Relaxed structures: RhPtCu2

Films of RhPtCu2 with (11-20) faces were cut to different thicknesses. Each has the bulk's composition, and bare surfaces. Indices refer to the conventional cell of the ordered crystal (R3m). The in-plane lattice was held at the bulk's, and all atoms relaxed.

RhPtCu2 (R3m), relaxed in r2SCAN:
{"group": "R3m", "cell": {"a": 2.673, "c": 25.726}, "sites": [["Cu", "3a", 0, 0, 0.4149], ["Cu", "3a", 0, 0, 0.5848], ["Pt", "3a", 0, 0, 0.833], ["Rh", "3a", 0, 0, 0]]}

RhPtCu2 (R3m), relaxed in PBEsol:
{"group": "R3m", "cell": {"a": 2.658, "c": 25.624}, "sites": [["Cu", "3a", 0, 0, 0.4153], ["Cu", "3a", 0, 0, 0.5851], ["Pt", "3a", 0, 0, 0.1671], ["Rh", "3a", 0, 0, 0]]}

The (11-20) surface of RhPtCu2 (R3m), 4.0 Å film, relaxed in r2SCAN:
12
Lattice="8.7132 -0.0025 0 -0.8187 4.5569 0 0 0 15.658" pbc="T T F"
Pt 4.082 1.38 6.503
Cu 6.465 0.51 6.635
Rh -0.411 2.323 6.619
Cu 1.411 4.142 6.611
Rh -0.005 0.039 7.829
Cu 1.834 1.853 7.829
Cu 6.045 2.774 7.829
Pt 3.684 3.664 7.829
Cu 6.465 0.51 9.023
Rh -0.411 2.323 9.039
Cu 1.411 4.142 9.047
Pt 4.082 1.38 9.155

The (11-20) surface of RhPtCu2 (R3m), 4.0 Å film, relaxed in PBEsol:
12
Lattice="8.6781 0 0 -0.8141 4.5312 0 0 0 15.658" pbc="T T F"
Pt 4.068 1.382 6.515
Cu 6.439 0.501 6.637
Rh -0.41 2.307 6.623
Cu 1.406 4.122 6.613
Rh -0.003 0.037 7.829
Cu 1.826 1.845 7.829
Cu 6.02 2.754 7.829
Pt 3.668 3.652 7.829
Cu 6.439 0.501 9.021
Rh -0.41 2.307 9.035
Cu 1.406 4.122 9.045
Pt 4.068 1.382 9.143

The (11-20) surface of RhPtCu2 (R3m), 5.3 Å film, relaxed in r2SCAN:
16
Lattice="8.7132 -0.0025 0 -0.8187 4.5569 0 0 0 16.987" pbc="T T F"
Pt 4.076 1.415 6.476
Cu 6.436 0.526 6.727
Rh -0.395 2.302 6.721
Cu 1.429 4.139 6.656
Rh 8.705 0.016 7.71
Cu 6.038 2.756 7.736
Cu 1.847 1.83 7.782
Pt 3.676 3.708 7.776
Pt 4.086 1.429 9.211
Cu 1.438 4.108 9.205
Cu 6.448 0.478 9.251
Rh 8.296 2.294 9.277
Rh 0.015 0.023 10.266
Cu 1.839 1.861 10.331
Cu 6.027 2.804 10.26
Pt 3.667 3.693 10.511

The (11-20) surface of RhPtCu2 (R3m), 5.3 Å film, relaxed in PBEsol:
16
Lattice="8.6781 0 0 -0.8141 4.5312 0 0 0 16.987" pbc="T T F"
Pt 4.062 1.414 6.498
Cu 6.414 0.517 6.723
Rh -0.395 2.288 6.725
Cu 1.423 4.119 6.658
Rh 8.671 0.017 7.708
Cu 1.834 1.825 7.79
Cu 6.019 2.737 7.751
Pt 3.662 3.691 7.782
Cu 6.426 0.471 9.236
Pt 4.069 1.426 9.205
Cu 1.427 4.091 9.197
Rh 8.264 2.283 9.279
Rh 0.012 0.022 10.262
Cu 1.83 1.853 10.329
Cu 6.007 2.782 10.264
Pt 3.655 3.68 10.489

The (11-20) surface of RhPtCu2 (R3m), 6.6 Å film, relaxed in r2SCAN:
20
Lattice="8.7132 -0.0025 0 -0.8187 4.5569 0 0 0 18.316" pbc="T T F"
Pt 4.087 1.422 6.546
Rh -0.407 2.326 6.614
Cu 1.399 4.179 6.649
Cu 6.472 0.51 6.699
Pt 3.68 3.706 7.738
Rh -0.004 0.027 7.789
Cu 1.811 1.876 7.797
Cu 6.066 2.734 7.805
Cu 6.483 0.345 9.158
Pt 4.078 1.443 9.158
Rh 8.292 2.271 9.158
Cu 1.403 4.114 9.158
Rh -0.004 0.027 10.527
Cu 1.811 1.876 10.519
Cu 6.066 2.734 10.511
Pt 3.68 3.706 10.578
Cu 6.472 0.51 11.617
Rh -0.407 2.326 11.702
Cu 1.399 4.179 11.667
Pt 4.087 1.422 11.77

The (11-20) surface of RhPtCu2 (R3m), 6.6 Å film, relaxed in PBEsol:
20
Lattice="8.6781 0 0 -0.8141 4.5312 0 0 0 18.316" pbc="T T F"
Pt 4.072 1.418 6.553
Rh -0.404 2.308 6.629
Cu 6.447 0.5 6.704
Cu 1.392 4.157 6.659
Pt 3.665 3.69 7.749
Rh -0.005 0.026 7.809
Cu 1.806 1.866 7.808
Cu 6.041 2.716 7.81
Cu 6.454 0.35 9.158
Pt 4.065 1.44 9.158
Rh 8.26 2.27 9.158
Cu 1.404 4.097 9.158
Rh -0.005 0.026 10.507
Cu 1.806 1.866 10.508
Cu 6.041 2.716 10.506
Pt 3.665 3.69 10.567
Cu 6.447 0.5 11.612
Rh -0.404 2.308 11.687
Cu 1.392 4.157 11.657
Pt 4.072 1.418 11.763

The (11-20) surface of RhPtCu2 (R3m), 8.0 Å film, relaxed in r2SCAN:
24
Lattice="8.7132 -0.0025 0 -0.8187 4.5569 0 0 0 19.645" pbc="T T F"
Pt 4.078 1.42 6.486
Rh -0.404 2.307 6.602
Cu 1.398 4.166 6.682
Cu 6.461 0.522 6.754
Rh -0.001 0.023 7.842
Cu 1.818 1.869 7.775
Cu 6.058 2.76 7.766
Pt 3.673 3.715 7.779
Pt 4.09 1.464 9.108
Rh 8.299 2.288 9.116
Cu 6.495 0.368 9.249
Cu 1.401 4.136 9.222
Cu 1.811 1.858 10.423
Cu 6.085 2.646 10.396
Rh 8.708 0.01 10.529
Pt 3.68 3.742 10.536
Rh -0.41 2.301 11.803
Cu 6.468 0.482 11.879
Pt 4.082 1.436 11.866
Cu 1.408 4.147 11.87
Cu 6.052 2.8 12.891
Rh 0.005 0.029 13.043
Cu 1.807 1.888 12.963
Pt 3.668 3.699 13.159

The (11-20) surface of RhPtCu2 (R3m), 8.0 Å film, relaxed in PBEsol:
24
Lattice="8.6781 0 0 -0.8141 4.5312 0 0 0 19.645" pbc="T T F"
Pt 4.063 1.42 6.504
Rh -0.401 2.293 6.621
Cu 1.392 4.148 6.693
Cu 6.436 0.513 6.761
Cu 1.812 1.86 7.79
Cu 6.034 2.739 7.782
Pt 3.658 3.699 7.788
Rh -0.001 0.021 7.857
Pt 4.073 1.458 9.118
Rh 8.266 2.277 9.123
Cu 6.466 0.367 9.247
Cu 1.398 4.116 9.224
Cu 1.805 1.85 10.421
Cu 6.059 2.633 10.398
Rh 8.673 0.012 10.522
Pt 3.666 3.724 10.527
Rh -0.408 2.286 11.788
Cu 6.441 0.473 11.863
Pt 4.065 1.434 11.857
Cu 1.405 4.126 11.855
Cu 6.029 2.779 12.884
Rh 0.006 0.028 13.024
Cu 1.799 1.882 12.952
Pt 3.656 3.685 13.141
